Relaxed structures: RuFe2Al3

In RuFe2Al3, every Fe atom was replaced by Mn, Co or Ni. Each began in the structure of RuFe2Al3, and the atoms and the lattice relaxed within its symmetry.

RuFe2Al3 (P4/mmm), spin-polarized, relaxed in PBEsol (VASP):
{"group": "P4/mmm", "cell": {"a": 2.906, "c": 8.621}, "sites": [["Al", "1d", 0.5, 0.5, 0.5], ["Al", "2h", 0.5, 0.5, 0.1756], ["Fe", "2g", 0, 0, 0.3417], ["Ru", "1a", 0, 0, 0]]}

RuCo2Al3 (P4/mmm), relaxed in PBEsol (VASP):
{"group": "P4/mmm", "cell": {"a": 2.883, "c": 8.633}, "sites": [["Al", "1d", 0.5, 0.5, 0.5], ["Al", "2h", 0.5, 0.5, 0.1749], ["Co", "2g", 0, 0, 0.3398], ["Ru", "1a", 0, 0, 0]]}

RuNi2Al3 (P4/mmm), relaxed in PBEsol (VASP):
{"group": "P4/mmm", "cell": {"a": 2.965, "c": 8.386}, "sites": [["Al", "1d", 0.5, 0.5, 0.5], ["Al", "2h", 0.5, 0.5, 0.1695], ["Ni", "2g", 0, 0, 0.3409], ["Ru", "1a", 0, 0, 0]]}
